Computed properties of TiReTe4 (Pmmn)

This crystal was modelled from MoReTe4 (Pmmn; itself made from MoTe2 by substitution) by replacing Mo by Ti.

VASP relaxed the cell in rev-vdW-DF2, with PBE PAW potentials (Ti_sv, Te, Re), a 450 eV cutoff, Gaussian smearing of 0.1 eV. A copy was also relaxed with r2SCAN+rVV10 (VASP).

Computing times, on virtual CPUs of a shared Intel Xeon server
Method | k-points | One run
rev-vdW-DF2 (VASP) | 9×2×5 | 3.4 min on 12 CPUs
r2SCAN+rVV10 (VASP) | 9×2×5 | 3.7 min on 16 CPUs
TM (VASP) | 9×2×5 | 8.3 min on 2 CPUs
HSE06 (VASP) | 5×1×3 | 3.7 min on 12 CPUs
sX-LDA (VASP) | 5×1×3 | 7.1 min on 12 CPUs
One run is the wall time to compute the 12-atom cell from scratch, at fixed geometry with those k-points, plus any analysis of its bands, orbitals and charges, which differs between methods.

The density of states is a broadened average over interpolated bands, and can be 20% or more from the value at the Fermi level itself.

The crystal is orthorhombic (Pmmn). Its primitive cell in extended XYZ format, in Å:
12
Lattice="3.5756 0 0 0 13.5798 0 0 0 6.2884" pbc="T T T"
Ti 1.788 6.79 2.685
Ti 0 0 3.604
Te 0 1.738 5.78
Te 1.788 8.527 0.509
Te 1.788 5.052 0.509
Te 0 11.842 5.78
Te 1.788 1.816 2.584
Te 0 8.606 3.704
Te 0 4.974 3.704
Te 1.788 11.764 2.584
Re 0 6.79 5.734
Re 1.788 0 0.554

Formation energy (eV/atom): rev-vdW-DF2 gives −0.287, r2SCAN+rVV10 gives −0.355
Volume per atom (Å³): rev-vdW-DF2 gives 25.44, r2SCAN+rVV10 gives 26.14
Density of states within 0.4 eV of E_F (states/eV per atom): rev-vdW-DF2 gives 0.53, r2SCAN+rVV10 gives 0.42

It has no band gap in rev-vdW-DF2, and the states at the Fermi level are mainly Re d, Ti d and Te p.